Relaxed structures: CoNiCu3Al5

In CoNiCu3Al5, one Al atom in 20 (site 5 of 5) was replaced by Zn, Ga or Cd. All runs used one cell of 40 atoms, in which the atoms and the lattice relaxed.

Zn substituting for Al (site 5 of 5) in CoNiCu3Al5 (P4mm), 1 in 20, spin-polarized, relaxed in r2SCAN:
{"group": "I4mm", "cell": {"a": 5.82, "c": 29.131}, "sites": [["Al", "2a", 0, 0, 0.0001], ["Al", "2a", 0, 0, 0.1045], ["Al", "2a", 0, 0, 0.1972], ["Al", "2a", 0, 0, 0.3026], ["Al", "2a", 0, 0, 0.5004], ["Al", "2a", 0, 0, 0.6045], ["Al", "2a", 0, 0, 0.6975], ["Al", "2a", 0, 0, 0.8011], ["Al", "2a", 0, 0, 0.8967], ["Al", "4b", 0, 0.5, 0.0002], ["Al", "4b", 0, 0.5, 0.1045], ["Al", "4b", 0, 0.5, 0.1974], ["Al", "4b", 0, 0.5, 0.3014], ["Al", "4b", 0, 0.5, 0.3963], ["Co", "8c", 0.2499, 0.2499, 0.6503], ["Cu", "8c", 0.2486, 0.2486, 0.2494], ["Cu", "8c", 0.2498, 0.2498, 0.0522], ["Cu", "8c", 0.25, 0.25, 0.4484], ["Ni", "8c", 0.2466, 0.2466, 0.8494], ["Zn", "2a", 0, 0, 0.3972]]}

Zn substituting for Al (site 5 of 5) in CoNiCu3Al5 (P4mm), 1 in 20, spin-polarized, relaxed in PBEsol:
{"group": "I4mm", "cell": {"a": 5.811, "c": 29.075}, "sites": [["Al", "2a", 0, 0, 0.0001], ["Al", "2a", 0, 0, 0.1044], ["Al", "2a", 0, 0, 0.1973], ["Al", "2a", 0, 0, 0.3027], ["Al", "2a", 0, 0, 0.5003], ["Al", "2a", 0, 0, 0.6044], ["Al", "2a", 0, 0, 0.6977], ["Al", "2a", 0, 0, 0.801], ["Al", "2a", 0, 0, 0.8968], ["Al", "4b", 0, 0.5, 0.0002], ["Al", "4b", 0, 0.5, 0.1044], ["Al", "4b", 0, 0.5, 0.1975], ["Al", "4b", 0, 0.5, 0.3013], ["Al", "4b", 0, 0.5, 0.3963], ["Co", "8c", 0.2498, 0.2498, 0.6502], ["Cu", "8c", 0.2484, 0.2484, 0.2494], ["Cu", "8c", 0.2498, 0.2498, 0.4483], ["Cu", "8c", 0.2499, 0.2499, 0.0522], ["Ni", "8c", 0.2465, 0.2465, 0.8495], ["Zn", "2a", 0, 0, 0.3972]]}

Ga substituting for Al (site 5 of 5) in CoNiCu3Al5 (P4mm), 1 in 20, spin-polarized, relaxed in r2SCAN:
{"group": "I4mm", "cell": {"a": 5.821, "c": 29.191}, "sites": [["Al", "2a", 0, 0, 0.0002], ["Al", "2a", 0, 0, 0.1049], ["Al", "2a", 0, 0, 0.1974], ["Al", "2a", 0, 0, 0.301], ["Al", "2a", 0, 0, 0.501], ["Al", "2a", 0, 0, 0.6046], ["Al", "2a", 0, 0, 0.6973], ["Al", "2a", 0, 0, 0.8013], ["Al", "2a", 0, 0, 0.8964], ["Al", "4b", 0, 0.5, 0.0004], ["Al", "4b", 0, 0.5, 0.1047], ["Al", "4b", 0, 0.5, 0.1974], ["Al", "4b", 0, 0.5, 0.3012], ["Al", "4b", 0, 0.5, 0.3961], ["Co", "8c", 0.2499, 0.2499, 0.6504], ["Cu", "8c", 0.249, 0.249, 0.0522], ["Cu", "8c", 0.2497, 0.2497, 0.4485], ["Cu", "8c", 0.2497, 0.2497, 0.7492], ["Ga", "2a", 0, 0, 0.396], ["Ni", "8c", 0.2488, 0.2488, 0.8497]]}

Ga substituting for Al (site 5 of 5) in CoNiCu3Al5 (P4mm), 1 in 20, spin-polarized, relaxed in PBEsol:
{"group": "I4mm", "cell": {"a": 5.803, "c": 29.23}, "sites": [["Al", "2a", 0, 0, 0.0003], ["Al", "2a", 0, 0, 0.1048], ["Al", "2a", 0, 0, 0.1974], ["Al", "2a", 0, 0, 0.3009], ["Al", "2a", 0, 0, 0.5011], ["Al", "2a", 0, 0, 0.6046], ["Al", "2a", 0, 0, 0.6974], ["Al", "2a", 0, 0, 0.8012], ["Al", "2a", 0, 0, 0.8965], ["Al", "4b", 0, 0.5, 0.0005], ["Al", "4b", 0, 0.5, 0.1047], ["Al", "4b", 0, 0.5, 0.1974], ["Al", "4b", 0, 0.5, 0.3011], ["Al", "4b", 0, 0.5, 0.3962], ["Co", "8c", 0.2499, 0.2499, 0.6504], ["Cu", "8c", 0.2489, 0.2489, 0.0523], ["Cu", "8c", 0.2495, 0.2495, 0.4485], ["Cu", "8c", 0.2497, 0.2497, 0.7492], ["Ga", "2a", 0, 0, 0.396], ["Ni", "8c", 0.2489, 0.2489, 0.8497]]}

Cd substituting for Al (site 5 of 5) in CoNiCu3Al5 (P4mm), 1 in 20, spin-polarized, relaxed in r2SCAN:
{"group": "I4mm", "cell": {"a": 5.84, "c": 29.329}, "sites": [["Al", "2a", 0, 0, 0.0047], ["Al", "2a", 0, 0, 0.1044], ["Al", "2a", 0, 0, 0.1966], ["Al", "2a", 0, 0, 0.3015], ["Al", "2a", 0, 0, 0.4999], ["Al", "2a", 0, 0, 0.6056], ["Al", "2a", 0, 0, 0.6974], ["Al", "2a", 0, 0, 0.7988], ["Al", "2a", 0, 0, 0.8947], ["Al", "4b", 0, 0.5, 0.0012], ["Al", "4b", 0, 0.5, 0.1049], ["Al", "4b", 0, 0.5, 0.197], ["Al", "4b", 0, 0.5, 0.3003], ["Al", "4b", 0, 0.5, 0.3957], ["Cd", "2a", 0, 0, 0.4], ["Co", "8c", 0.2498, 0.2498, 0.1504], ["Cu", "8c", 0.2342, 0.2342, 0.9507], ["Cu", "8c", 0.245, 0.245, 0.553], ["Cu", "8c", 0.2472, 0.2472, 0.2485], ["Ni", "8c", 0.2414, 0.2414, 0.8468]]}

Cd substituting for Al (site 5 of 5) in CoNiCu3Al5 (P4mm), 1 in 20, spin-polarized, relaxed in PBEsol:
{"group": "I4mm", "cell": {"a": 5.829, "c": 29.278}, "sites": [["Al", "2a", 0, 0, 0.0051], ["Al", "2a", 0, 0, 0.1042], ["Al", "2a", 0, 0, 0.1966], ["Al", "2a", 0, 0, 0.3019], ["Al", "2a", 0, 0, 0.4994], ["Al", "2a", 0, 0, 0.6057], ["Al", "2a", 0, 0, 0.6977], ["Al", "2a", 0, 0, 0.7986], ["Al", "2a", 0, 0, 0.8946], ["Al", "4b", 0, 0.5, 0.0012], ["Al", "4b", 0, 0.5, 0.1048], ["Al", "4b", 0, 0.5, 0.1972], ["Al", "4b", 0, 0.5, 0.3002], ["Al", "4b", 0, 0.5, 0.3958], ["Cd", "2a", 0, 0, 0.4003], ["Co", "8c", 0.2498, 0.2498, 0.1504], ["Cu", "8c", 0.2332, 0.2332, 0.9506], ["Cu", "8c", 0.2438, 0.2438, 0.553], ["Cu", "8c", 0.2466, 0.2466, 0.2486], ["Ni", "8c", 0.2414, 0.2414, 0.8469]]}
